HfRuCoNi (F-43m)

This crystal was built from TiRuCoNi (F-43m; itself made from TiRu2Al by substitution) by replacing Ti by Hf.

How was it computed?
The geometry is from PBEsol (Quantum ESPRESSO, 50 Ry cutoff) under symmetry constraints. Single-point runs followed with r2SCAN (VASP). Values from the machine-learned potential PET-OMat-S and PBE+rVV10L (VASP) follow a separate relaxation.

Computing times, on virtual CPUs of a shared server
Method | k-points | One run
PBEsol (Quantum ESPRESSO) | 11×11×11 | 66 s on 8 CPUs
PBE+rVV10L (VASP) | 11×11×11 | not given
r2SCAN (VASP) | 11×11×11 | not given
PET-OMat-S | n/a | under 1 s on 1 CPU
One run is the wall time to compute the 4-atom cell from scratch, at fixed geometry with those k-points, plus any analysis of its bands, orbitals and charges, which differs between methods.

A machine-learned potential finds that this structure, once disturbed, distorts and gains at least 118 meV per atom. The density of states is a broadened average over interpolated bands, and can be 20% or more from the value at the Fermi level itself. The Fermi velocity is from interpolated bands, which at times puts it 10 to 20% too low. The spins were started parallel, and another order may lie lower.

Where are the atoms?
The crystal is cubic (F-43m). Its primitive cell in POSCAR format:
HfRuCoNi
1.0
0 3.0136 3.0136
3.0136 0 3.0136
3.0136 3.0136 0
Hf Co Ni Ru
1 1 1 1
Direct
0.5 0.5 0.5
0 0 0
0.25 0.25 0.25
0.75 0.75 0.75

What does the calculation predict?
Property | PBEsol | PET-OMat-S | r2SCAN | PBE+rVV10L
Formation energy (eV/atom) | −0.126 | −0.130 | n/a | −0.152
Spin moment per atom (μB) | 0.65 | n/a | 0.69 | 0.65
Volume per atom (Å³) | 13.68 | 14.16 | n/a | 14.09
Density of states at E_F (states/eV per atom) | 0.78 | n/a | 0.41 | 0.75
Mean Fermi velocity (10⁵ m/s) | 1.9 | n/a | 2.6 | 1.9

It has no band gap in PBEsol.

What is known of its stability?
At 0 K, PET-OMat-S finds it unstable against strain.